Relaxed structures: BaFe2Al9

In BaFe2Al9, one Fe atom in 4 was replaced by Mn, Mo or Pt. All runs used one cell of 24 atoms, in which the atoms and the lattice relaxed.

BaFe2Al9 (P6/mmm), relaxed in r2SCAN (our DFT code):
{"group": "P6/mmm", "cell": {"a": 7.939, "c": 3.95}, "sites": [["Al", "3f", 0, 0.5, 0], ["Al", "6m", 0.218, 0.436, 0.5], ["Ba", "1a", 0, 0, 0], ["Fe", "2c", "1/3", "2/3", 0]]}

BaFe2Al9 (P6/mmm), relaxed in SG4 (VASP):
{"group": "P6/mmm", "cell": {"a": 7.942, "c": 3.889}, "sites": [["Al", "3f", 0, 0.5, 0], ["Al", "6m", 0.2159, 0.4318, 0.5], ["Ba", "1a", 0, 0, 0], ["Fe", "2c", "1/3", "2/3", 0]]}

BaFe2Al9 (P6/mmm), relaxed in LDA (our DFT code):
{"group": "P6/mmm", "cell": {"a": 7.865, "c": 3.862}, "sites": [["Al", "3f", 0, 0.5, 0], ["Al", "6m", 0.2161, 0.4322, 0.5], ["Ba", "1a", 0, 0, 0], ["Fe", "2c", "1/3", "2/3", 0]]}

BaFe2Al9 (P6/mmm), relaxed in HSE06 (our DFT code):
{"group": "P6/mmm", "cell": {"a": 7.908, "c": 3.945}, "sites": [["Al", "3f", 0, 0.5, 0], ["Al", "6m", 0.2175, 0.4351, 0.5], ["Ba", "1a", 0, 0, 0], ["Fe", "2c", "1/3", "2/3", 0]]}

BaFe2Al9 (P6/mmm), relaxed in HISS (our DFT code):
{"group": "P6/mmm", "cell": {"a": 7.865, "c": 3.944}, "sites": [["Al", "3f", 0, 0.5, 0], ["Al", "6m", 0.2179, 0.4358, 0.5], ["Ba", "1a", 0, 0, 0], ["Fe", "2c", "1/3", "2/3", 0]]}

Mn substituting for Fe in BaFe2Al9 (P6/mmm), 1 in 4, spin-polarized, relaxed in r2SCAN (our DFT code):
{"group": "P-6m2", "cell": {"a": 8.005, "c": 7.902}, "sites": [["Al", "3j", 0.0062, 0.5031, 0], ["Al", "3k", 0.0027, 0.5014, 0.5], ["Al", "6n", 0.2187, 0.4374, 0.2496], ["Al", "6n", 0.4287, 0.2144, 0.2522], ["Ba", "1a", 0, 0, 0], ["Ba", "1b", 0, 0, 0.5], ["Fe", "1c", "1/3", "2/3", 0], ["Fe", "1d", "1/3", "2/3", 0.5], ["Fe", "1f", "2/3", "1/3", 0.5], ["Mn", "1e", "2/3", "1/3", 0]]}

Mn substituting for Fe in BaFe2Al9 (P6/mmm), 1 in 4, spin-polarized, relaxed in PBEsol (GPAW):
{"group": "P-6m2", "cell": {"a": 7.998, "c": 7.79}, "sites": [["Al", "3j", 0.0024, 0.5012, 0], ["Al", "3k", 0.0008, 0.5004, 0.5], ["Al", "6n", 0.2166, 0.4332, 0.251], ["Al", "6n", 0.4296, 0.2148, 0.2505], ["Ba", "1a", 0, 0, 0], ["Ba", "1b", 0, 0, 0.5], ["Fe", "1c", "1/3", "2/3", 0], ["Fe", "1d", "1/3", "2/3", 0.5], ["Fe", "1f", "2/3", "1/3", 0.5], ["Mn", "1e", "2/3", "1/3", 0]]}

Mn substituting for Fe in BaFe2Al9 (P6/mmm), 1 in 4, spin-polarized, relaxed in LDA (our DFT code) (doubtful):
{"group": "P-6m2", "cell": {"a": 7.89, "c": 7.732}, "sites": [["Al", "3j", 0.0022, 0.5011, 0], ["Al", "3k", 0.0006, 0.5003, 0.5], ["Al", "6n", 0.2167, 0.4333, 0.2512], ["Al", "6n", 0.4317, 0.2159, 0.2501], ["Ba", "1a", 0, 0, 0], ["Ba", "1b", 0, 0, 0.5], ["Fe", "1c", "1/3", "2/3", 0], ["Fe", "1d", "1/3", "2/3", 0.5], ["Fe", "1f", "2/3", "1/3", 0.5], ["Mn", "1e", "2/3", "1/3", 0]]}

Pt substituting for Fe in BaFe2Al9 (P6/mmm), 1 in 4, relaxed in r2SCAN (our DFT code):
{"group": "P-6m2", "cell": {"a": 7.994, "c": 7.957}, "sites": [["Al", "3j", 0.5055, 0.011, 0], ["Al", "3k", 0.5008, 0.0016, 0.5], ["Al", "6n", 0.2143, 0.4285, 0.2615], ["Al", "6n", 0.4365, 0.2182, 0.2509], ["Ba", "1a", 0, 0, 0], ["Ba", "1b", 0, 0, 0.5], ["Fe", "1d", "1/3", "2/3", 0.5], ["Fe", "1e", "2/3", "1/3", 0], ["Fe", "1f", "2/3", "1/3", 0.5], ["Pt", "1c", "1/3", "2/3", 0]]}

Pt substituting for Fe in BaFe2Al9 (P6/mmm), 1 in 4, relaxed in PBEsol (GPAW):
{"group": "P-6m2", "cell": {"a": 8.008, "c": 7.891}, "sites": [["Al", "3j", 0.0105, 0.5052, 0], ["Al", "3k", 0.0014, 0.5007, 0.5], ["Al", "6n", 0.2168, 0.4337, 0.251], ["Al", "6n", 0.4252, 0.2126, 0.2613], ["Ba", "1a", 0, 0, 0], ["Ba", "1b", 0, 0, 0.5], ["Fe", "1c", "1/3", "2/3", 0], ["Fe", "1d", "1/3", "2/3", 0.5], ["Fe", "1f", "2/3", "1/3", 0.5], ["Pt", "1e", "2/3", "1/3", 0]]}

Pt substituting for Fe in BaFe2Al9 (P6/mmm), 1 in 4, relaxed in SG4 (VASP):
{"group": "P-6m2", "cell": {"a": 7.987, "c": 7.866}, "sites": [["Al", "3j", 0.0106, 0.5053, 0], ["Al", "3k", 0.0014, 0.5007, 0.5], ["Al", "6n", 0.2167, 0.4333, 0.251], ["Al", "6n", 0.425, 0.2125, 0.2611], ["Ba", "1a", 0, 0, 0], ["Ba", "1b", 0, 0, 0.5], ["Fe", "1c", "1/3", "2/3", 0], ["Fe", "1d", "1/3", "2/3", 0.5], ["Fe", "1f", "2/3", "1/3", 0.5], ["Pt", "1e", "2/3", "1/3", 0]]}

Pt substituting for Fe in BaFe2Al9 (P6/mmm), 1 in 4, relaxed in LDA (our DFT code):
{"group": "P-6m2", "cell": {"a": 7.915, "c": 7.813}, "sites": [["Al", "3j", 0.0112, 0.5056, 0], ["Al", "3k", 0.0015, 0.5008, 0.5], ["Al", "6n", 0.2169, 0.4337, 0.2512], ["Al", "6n", 0.4248, 0.2124, 0.2618], ["Ba", "1a", 0, 0, 0], ["Ba", "1b", 0, 0, 0.5], ["Fe", "1c", "1/3", "2/3", 0], ["Fe", "1d", "1/3", "2/3", 0.5], ["Fe", "1f", "2/3", "1/3", 0.5], ["Pt", "1e", "2/3", "1/3", 0]]}

Pt substituting for Fe in BaFe2Al9 (P6/mmm), 1 in 4, relaxed in HSE06 (our DFT code):
{"group": "P-6m2", "cell": {"a": 7.977, "c": 7.926}, "sites": [["Al", "3j", 0.5061, 0.0122, 0], ["Al", "3k", 0.5009, 0.0018, 0.5], ["Al", "6n", 0.2136, 0.4271, 0.2615], ["Al", "6n", 0.4354, 0.2177, 0.2508], ["Ba", "1a", 0, 0, 0], ["Ba", "1b", 0, 0, 0.5], ["Fe", "1d", "1/3", "2/3", 0.5], ["Fe", "1e", "2/3", "1/3", 0], ["Fe", "1f", "2/3", "1/3", 0.5], ["Pt", "1c", "1/3", "2/3", 0]]}

Pt substituting for Fe in BaFe2Al9 (P6/mmm), 1 in 4, relaxed in HISS (our DFT code):
{"group": "P-6m2", "cell": {"a": 7.943, "c": 7.912}, "sites": [["Al", "3j", 0.0129, 0.5065, 0], ["Al", "3k", 0.0019, 0.501, 0.5], ["Al", "6n", 0.2181, 0.4362, 0.2508], ["Al", "6n", 0.428, 0.214, 0.2615], ["Ba", "1a", 0, 0, 0], ["Ba", "1b", 0, 0, 0.5], ["Fe", "1c", "1/3", "2/3", 0], ["Fe", "1d", "1/3", "2/3", 0.5], ["Fe", "1f", "2/3", "1/3", 0.5], ["Pt", "1e", "2/3", "1/3", 0]]}
